Relaxed structures: VO2

A uniaxial stress strained VO2 along [110]. Positive strain is tensile. The atoms and the rest of the lattice relaxed, so that the only stress is the imposed one.

VO2 (P42/mnm), -0.75% uniaxial strain along [110], spin-polarized, relaxed in r2SCAN:
{"group": "Cmmm", "cell": {"a": 6.373, "b": 6.419, "c": 2.837}, "sites": [["O", "4g", 0.1999, 0, 0], ["O", "4j", 0, 0.3002, 0.5], ["V", "2b", 0, 0.5, 0], ["V", "2d", 0, 0, 0.5]]}

VO2 (P42/mnm), -0.75% uniaxial strain along [110], spin-polarized, relaxed in PBEsol:
{"group": "Cmmm", "cell": {"a": 6.367, "b": 6.413, "c": 2.811}, "sites": [["O", "4g", 0.201, 0, 0], ["O", "4j", 0, 0.299, 0.5], ["V", "2b", 0, 0.5, 0], ["V", "2d", 0, 0, 0.5]]}

VO2 (P42/mnm), -1.5% uniaxial strain along [110], spin-polarized, relaxed in r2SCAN:
{"group": "Cmmm", "cell": {"a": 6.325, "b": 6.417, "c": 2.845}, "sites": [["O", "4g", 0.1999, 0, 0], ["O", "4j", 0, 0.3002, 0.5], ["V", "2b", 0, 0.5, 0], ["V", "2d", 0, 0, 0.5]]}

VO2 (P42/mnm), -1.5% uniaxial strain along [110], spin-polarized, relaxed in PBEsol:
{"group": "Cmmm", "cell": {"a": 6.319, "b": 6.41, "c": 2.819}, "sites": [["O", "4g", 0.2009, 0, 0], ["O", "4j", 0, 0.299, 0.5], ["V", "2b", 0, 0.5, 0], ["V", "2d", 0, 0, 0.5]]}

VO2 (P42/mnm), -2.25% uniaxial strain along [110], spin-polarized, relaxed in r2SCAN:
{"group": "Cmmm", "cell": {"a": 6.276, "b": 6.415, "c": 2.853}, "sites": [["O", "4g", 0.1998, 0, 0], ["O", "4j", 0, 0.3002, 0.5], ["V", "2b", 0, 0.5, 0], ["V", "2d", 0, 0, 0.5]]}

VO2 (P42/mnm), -2.25% uniaxial strain along [110], spin-polarized, relaxed in PBEsol:
{"group": "Cmmm", "cell": {"a": 6.271, "b": 6.407, "c": 2.829}, "sites": [["O", "4g", 0.2007, 0, 0], ["O", "4j", 0, 0.2991, 0.5], ["V", "2b", 0, 0.5, 0], ["V", "2d", 0, 0, 0.5]]}

VO2 (P42/mnm), -2.25% uniaxial strain along [110], other dimensions held, spin-polarized, relaxed in r2SCAN:
{"group": "Cmmm", "cell": {"a": 6.276, "b": 6.421, "c": 2.83}, "sites": [["O", "4g", 0.2004, 0, 0], ["O", "4j", 0, 0.2997, 0.5], ["V", "2b", 0, 0.5, 0], ["V", "2d", 0, 0, 0.5]]}

VO2 (P42/mnm), -2.25% uniaxial strain along [110], other dimensions held, spin-polarized, relaxed in PBEsol:
{"group": "Cmmm", "cell": {"a": 6.271, "b": 6.415, "c": 2.802}, "sites": [["O", "4g", 0.2013, 0, 0], ["O", "4j", 0, 0.2984, 0.5], ["V", "2b", 0, 0.5, 0], ["V", "2d", 0, 0, 0.5]]}
